Relaxed structures: MnPtNi4

A uniaxial stress strained MnPtNi4 along [100]. Positive strain is tensile. Indices refer to the conventional cell of the ordered crystal (Cmmm). On the tetragonal axes of the simpler crystal in which Mn and Pt aren't told apart, [100] is of the type <110>. The atoms and the rest of the lattice relaxed, so that the only stress is the imposed one.

MnPtNi4 (Cmmm), spin-polarized, relaxed in HSE12s:
{"group": "Cmmm", "cell": {"a": 3.724, "b": 11.204, "c": 3.878}, "sites": [["Mn", "2a", 0, 0, 0], ["Ni", "4i", 0, 0.3282, 0], ["Ni", "4j", 0, 0.1708, 0.5], ["Pt", "2c", 0, 0.5, 0.5]]}

MnPtNi4 (Cmmm), -1.5% uniaxial strain along [100], spin-polarized, relaxed in r2SCAN:
{"group": "Cmmm", "cell": {"a": 3.585, "b": 10.812, "c": 3.672}, "sites": [["Mn", "2a", 0, 0, 0], ["Ni", "4i", 0, 0.3278, 0], ["Ni", "4j", 0, 0.1747, 0.5], ["Pt", "2c", 0, 0.5, 0.5]]}

MnPtNi4 (Cmmm), -1.5% uniaxial strain along [100], spin-polarized, relaxed in PBEsol:
{"group": "Cmmm", "cell": {"a": 3.549, "b": 10.713, "c": 3.634}, "sites": [["Mn", "2a", 0, 0, 0], ["Ni", "4i", 0, 0.3296, 0], ["Ni", "4j", 0, 0.1733, 0.5], ["Pt", "2c", 0, 0.5, 0.5]]}

MnPtNi4 (Cmmm), -1.5% uniaxial strain along [100], spin-polarized, relaxed in HSE06:
{"group": "Cmmm", "cell": {"a": 3.602, "b": 11.071, "c": 3.787}, "sites": [["Mn", "2a", 0, 0, 0], ["Ni", "4i", 0, 0.3276, 0], ["Ni", "4j", 0, 0.1722, 0.5], ["Pt", "2c", 0, 0.5, 0.5]]}

MnPtNi4 (Cmmm), -1.5% uniaxial strain along [100], spin-polarized, relaxed in HSE12s:
{"group": "Cmmm", "cell": {"a": 3.669, "b": 11.284, "c": 3.901}, "sites": [["Mn", "2a", 0, 0, 0], ["Ni", "4i", 0, 0.3282, 0], ["Ni", "4j", 0, 0.1708, 0.5], ["Pt", "2c", 0, 0.5, 0.5]]}

MnPtNi4 (Cmmm), -0.75% uniaxial strain along [100], spin-polarized, relaxed in r2SCAN:
{"group": "Cmmm", "cell": {"a": 3.612, "b": 10.775, "c": 3.664}, "sites": [["Mn", "2a", 0, 0, 0], ["Ni", "4i", 0, 0.3277, 0], ["Ni", "4j", 0, 0.1746, 0.5], ["Pt", "2c", 0, 0.5, 0.5]]}

MnPtNi4 (Cmmm), -0.75% uniaxial strain along [100], spin-polarized, relaxed in PBEsol:
{"group": "Cmmm", "cell": {"a": 3.576, "b": 10.682, "c": 3.624}, "sites": [["Mn", "2a", 0, 0, 0], ["Ni", "4i", 0, 0.3294, 0], ["Ni", "4j", 0, 0.1731, 0.5], ["Pt", "2c", 0, 0.5, 0.5]]}

MnPtNi4 (Cmmm), -0.75% uniaxial strain along [100], spin-polarized, relaxed in HSE06:
{"group": "Cmmm", "cell": {"a": 3.629, "b": 11.031, "c": 3.779}, "sites": [["Mn", "2a", 0, 0, 0], ["Ni", "4i", 0, 0.3275, 0], ["Ni", "4j", 0, 0.1721, 0.5], ["Pt", "2c", 0, 0.5, 0.5]]}

MnPtNi4 (Cmmm), -0.75% uniaxial strain along [100], spin-polarized, relaxed in HSE12s:
{"group": "Cmmm", "cell": {"a": 3.696, "b": 11.241, "c": 3.89}, "sites": [["Mn", "2a", 0, 0, 0], ["Ni", "4i", 0, 0.3282, 0], ["Ni", "4j", 0, 0.1708, 0.5], ["Pt", "2c", 0, 0.5, 0.5]]}

MnPtNi4 (Cmmm), +0.75% uniaxial strain along [100], spin-polarized, relaxed in r2SCAN:
{"group": "Cmmm", "cell": {"a": 3.667, "b": 10.701, "c": 3.649}, "sites": [["Mn", "2a", 0, 0, 0], ["Ni", "4i", 0, 0.3273, 0], ["Ni", "4j", 0, 0.1744, 0.5], ["Pt", "2c", 0, 0.5, 0.5]]}

MnPtNi4 (Cmmm), +0.75% uniaxial strain along [100], spin-polarized, relaxed in PBEsol:
{"group": "Cmmm", "cell": {"a": 3.631, "b": 10.621, "c": 3.606}, "sites": [["Mn", "2a", 0, 0, 0], ["Ni", "4i", 0, 0.3289, 0], ["Ni", "4j", 0, 0.1728, 0.5], ["Pt", "2c", 0, 0.5, 0.5]]}

MnPtNi4 (Cmmm), +0.75% uniaxial strain along [100], spin-polarized, relaxed in HSE06:
{"group": "Cmmm", "cell": {"a": 3.684, "b": 10.949, "c": 3.767}, "sites": [["Mn", "2a", 0, 0, 0], ["Ni", "4i", 0, 0.3272, 0], ["Ni", "4j", 0, 0.172, 0.5], ["Pt", "2c", 0, 0.5, 0.5]]}

MnPtNi4 (Cmmm), +0.75% uniaxial strain along [100], spin-polarized, relaxed in HSE12s:
{"group": "Cmmm", "cell": {"a": 3.752, "b": 11.167, "c": 3.869}, "sites": [["Mn", "2a", 0, 0, 0], ["Ni", "4i", 0, 0.3281, 0], ["Ni", "4j", 0, 0.1707, 0.5], ["Pt", "2c", 0, 0.5, 0.5]]}

MnPtNi4 (Cmmm), +1.5% uniaxial strain along [100], spin-polarized, relaxed in r2SCAN:
{"group": "Cmmm", "cell": {"a": 3.694, "b": 10.665, "c": 3.642}, "sites": [["Mn", "2a", 0, 0, 0], ["Ni", "4i", 0, 0.3271, 0], ["Ni", "4j", 0, 0.1743, 0.5], ["Pt", "2c", 0, 0.5, 0.5]]}

MnPtNi4 (Cmmm), +1.5% uniaxial strain along [100], spin-polarized, relaxed in PBEsol:
{"group": "Cmmm", "cell": {"a": 3.658, "b": 10.591, "c": 3.597}, "sites": [["Mn", "2a", 0, 0, 0], ["Ni", "4i", 0, 0.3287, 0], ["Ni", "4j", 0, 0.1727, 0.5], ["Pt", "2c", 0, 0.5, 0.5]]}

MnPtNi4 (Cmmm), +1.5% uniaxial strain along [100], spin-polarized, relaxed in HSE06:
{"group": "Cmmm", "cell": {"a": 3.711, "b": 10.904, "c": 3.763}, "sites": [["Mn", "2a", 0, 0, 0], ["Ni", "4i", 0, 0.3271, 0], ["Ni", "4j", 0, 0.1719, 0.5], ["Pt", "2c", 0, 0.5, 0.5]]}

MnPtNi4 (Cmmm), +1.5% uniaxial strain along [100], spin-polarized, relaxed in HSE12s:
{"group": "Cmmm", "cell": {"a": 3.78, "b": 11.135, "c": 3.86}, "sites": [["Mn", "2a", 0, 0, 0], ["Ni", "4i", 0, 0.328, 0], ["Ni", "4j", 0, 0.1707, 0.5], ["Pt", "2c", 0, 0.5, 0.5]]}

MnPtNi4 (Cmmm), +1.5% uniaxial strain along [100], other dimensions held, spin-polarized, relaxed in r2SCAN:
{"group": "Cmmm", "cell": {"a": 3.694, "b": 10.738, "c": 3.656}, "sites": [["Mn", "2a", 0, 0, 0], ["Ni", "4i", 0, 0.3272, 0], ["Ni", "4j", 0, 0.1744, 0.5], ["Pt", "2c", 0, 0.5, 0.5]]}

MnPtNi4 (Cmmm), +1.5% uniaxial strain along [100], other dimensions held, spin-polarized, relaxed in PBEsol:
{"group": "Cmmm", "cell": {"a": 3.658, "b": 10.651, "c": 3.615}, "sites": [["Mn", "2a", 0, 0, 0], ["Ni", "4i", 0, 0.3288, 0], ["Ni", "4j", 0, 0.1728, 0.5], ["Pt", "2c", 0, 0.5, 0.5]]}

MnPtNi4 (Cmmm), +1.5% uniaxial strain along [100], other dimensions held, spin-polarized, relaxed in HSE06:
{"group": "Cmmm", "cell": {"a": 3.711, "b": 10.993, "c": 3.774}, "sites": [["Mn", "2a", 0, 0, 0], ["Ni", "4i", 0, 0.3273, 0], ["Ni", "4j", 0, 0.1717, 0.5], ["Pt", "2c", 0, 0.5, 0.5]]}

MnPtNi4 (Cmmm), +1.5% uniaxial strain along [100], other dimensions held, spin-polarized, relaxed in HSE12s:
{"group": "Cmmm", "cell": {"a": 3.78, "b": 11.205, "c": 3.879}, "sites": [["Mn", "2a", 0, 0, 0], ["Ni", "4i", 0, 0.3281, 0], ["Ni", "4j", 0, 0.1706, 0.5], ["Pt", "2c", 0, 0.5, 0.5]]}
